Trigonal CuTiO2 from first principles

CuTiO2 was built from LiTiO2 (R3m) by replacing Li by Cu.

r2SCAN: meta-GGA DFT (our DFT code), gave the structure
PBEsol: plane-wave DFT (our DFT code), relaxed for itself
SevenNet-0: machine-learned potential, relaxed for itself

Computing times, on virtual CPUs of a shared Intel Xeon (Granite Rapids) server
Method | k-points | One run
r2SCAN (our DFT code) | 15×15×15 | 3.5 min on 1 CPU
r2SCAN (VASP) | 15×15×15 | not given
PBEsol (our DFT code) | 15×15×15 | 95 s on 1 CPU
LAK (VASP) | 15×15×15 | not given
SevenNet-0 | n/a | under 1 s on 1 CPU
One run is the wall time to compute the 4-atom cell from scratch, at fixed geometry with those k-points, plus any analysis of its bands, orbitals and charges, which differs between methods.

A machine-learned potential finds that this structure, once disturbed, distorts and gains at least 265 meV per atom. The Fermi velocity is from interpolated bands, which at times puts it 10 to 20% too low. The density of states is a broadened average over interpolated bands, and can be 20% or more from the value at the Fermi level itself.

The crystal is trigonal (R3m). Its primitive cell in JSON:
{"lattice_angstrom": [[2.9055, 0.0, 0.0], [-1.4528, -2.5163, 0.0], [0.0, 1.6775, -5.5059]], "species": ["Cu", "O", "O", "Ti"], "fractional": [[0.1659, 0.3318, 0.4977], [0.4041, 0.8081, 0.2122], [0.5964, 0.1927, 0.7891], [0.0004, 0.0007, 0.0011]]}

Property | r2SCAN | PBEsol | SevenNet-0
Formation energy (eV/atom) | −1.893 | −1.769 | −1.779
Volume per atom (Å³) | 10.06 | 9.88 | 10.44
Density of states at E_F (states/eV per atom) | 0.49 | 0.47 | n/a
Highest phonon at Γ (cm⁻¹) | n/a | 534 | 443
Mean Fermi velocity (10⁵ m/s) | 3.0 | 3.2 | n/a

It has no band gap in r2SCAN, and the states at the Fermi level are mainly Ti d.

At 0 K, PBEsol finds it unstable, with imaginary vibration at the zone centre (down to 84i cm⁻¹).